BiAlBr6 (R-3)

BiAlBr6 was modelled from BiAlF6 (R-3) by replacing F by Br.

Method
VASP relaxed the cell in r2SCAN, with PBE PAW potentials (Al, Br, Bi_d), a 520 eV cutoff, Gaussian smearing of 0.1 eV. That geometry also served for the hybrid HSE06 (VASP) and RPA@r2SCAN (VASP). A copy was also relaxed with PBEsol (VASP).

Computing times, on virtual CPUs of a shared AMD EPYC server
Method | k-points | One run
r2SCAN (VASP) | 5×5×5 | not given
PBEsol (VASP) | 5×5×5 | not given
r2SCAN+D3(BJ) (GPAW) | 5×5×5 | 10 min on 6 CPUs
TASK (VASP) | 5×5×5 | not given
HSE06 (VASP) | 6×6×6 | not given
DD-r2SCANH (VASP) | 3×3×3 | not given
RPA@r2SCAN (VASP) | n/a | not given
HSE06+BSE (VASP) | 5×5×5 | not given
One run is the wall time to compute the 8-atom cell from scratch, at fixed geometry with those k-points, plus any analysis of its bands, orbitals and charges, which differs between methods. HSE06 (VASP) takes its exact exchange from every second k-point along each axis. One run of DD-r2SCANH (VASP) leaves out the run for its permittivity. The time of a method with +BSE in its name includes its semilocal bands and screening, but not the run whose gap it borrows. The RPA's time for a cell covers about twenty starts of its program, on the primitive cell and several k-meshes, which count as one run.

Spin-orbit coupling is left out of the properties listed below, though the crystal holds Bi. The formation energy's elemental references include the Br2 molecule. The RPA's numerical error is about 5 meV per atom in a crystal with a clear gap and 15 in one without, or at times three times that, so it doesn't resolve smaller differences. Optical values are for the mean permittivity over polarisations, from direct transitions, broadened by 0.1 eV or more, and lack excitons, local fields and phonons. They have a k-mesh of their own (8×8×8), which can leave them a few per cent off. For HSE06 they come from the transitions of r2SCAN, all moved by the difference between the direct gaps, which can jump by a few tenths of an eV where that gap changes its k-point or its bands. The onset of absorption is not the band gap. In tests on known crystals, it was typically 23% too low in PBEsol and 8% too low in r2SCAN, but 9% too high with the hybrid HSE06. In tests on transparent crystals, the index at 589 nm was typically 11% too high in PBEsol and 6% too high in r2SCAN, and 3 or 4% off with the hybrid HSE06.

Properties
Property | r2SCAN | HSE06 | PBEsol | RPA@r2SCAN
Band gap (eV) | 2.75 | 3.23 | 2.36 | n/a
Formation energy (eV/atom) | −1.093 | n/a | −1.003 | −1.082
Volume per atom (Å³) | 29.56 | n/a | 28.70 | n/a
Onset of strong absorption (10 per μm), in eV | 3.04 | 3.54 | 2.66 | n/a
Reflectance at 589 nm (%) | 19.6 | 17.3 | 24.6 | n/a
Refractive index at 589 nm | 2.59 | 2.42 | 2.97 | n/a

In r2SCAN the gap is indirect; the valence edge is mainly Br p; the conduction edge is mainly Bi p and Br p. The machine-learned potential SevenNet-0 disagrees on the volume per atom, giving 31.94 Å³. Excitons were added by the Bethe-Salpeter equation (HSE06+BSE, in VASP), on r2SCAN bands moved rigidly to the gap of HSE06. In tests, such excitons' binding energies lay 10 to 90% above those of published calculations. The ions are held still. In a polar crystal their screening weakens the real binding, at times severalfold if it is well under 1 eV. The equation's k-mesh and limited bands can put its refractive index 5% off, or 10% near the absorption edge. HSE06's gap is often 1 to 3 eV too narrow in a wide-gap crystal, and about 1 eV in a thin film, which puts the excitons too low by as much, and an index up to 15% too high. In HSE06+BSE, the lowest direct exciton's binding energy is 0.51 eV, the lowest bright exciton's energy is 2.96 eV, the onset of strong absorption is 2.87 eV and the mean refractive index at 589 nm is 2.65. The binding energy counts from the smallest direct gap, and that exciton is dark or weak.

Stability
At 0 K, the machine-learned potential SevenNet-0 finds no imaginary vibration in a supercell of 64 atoms.

Structure
The crystal is trigonal, R-3 (No. 148, hexagonal axes), with a = 6.692 Å, c = 18.293 Å. Its sites are Br 18f (0.0321, 0.3482, 0.2443); Al 3b (0, 0, 1/2); Bi 3a (0, 0, 0). Al has 6 Br at 2.52 Å; Bi has 6 Br at 2.90 Å.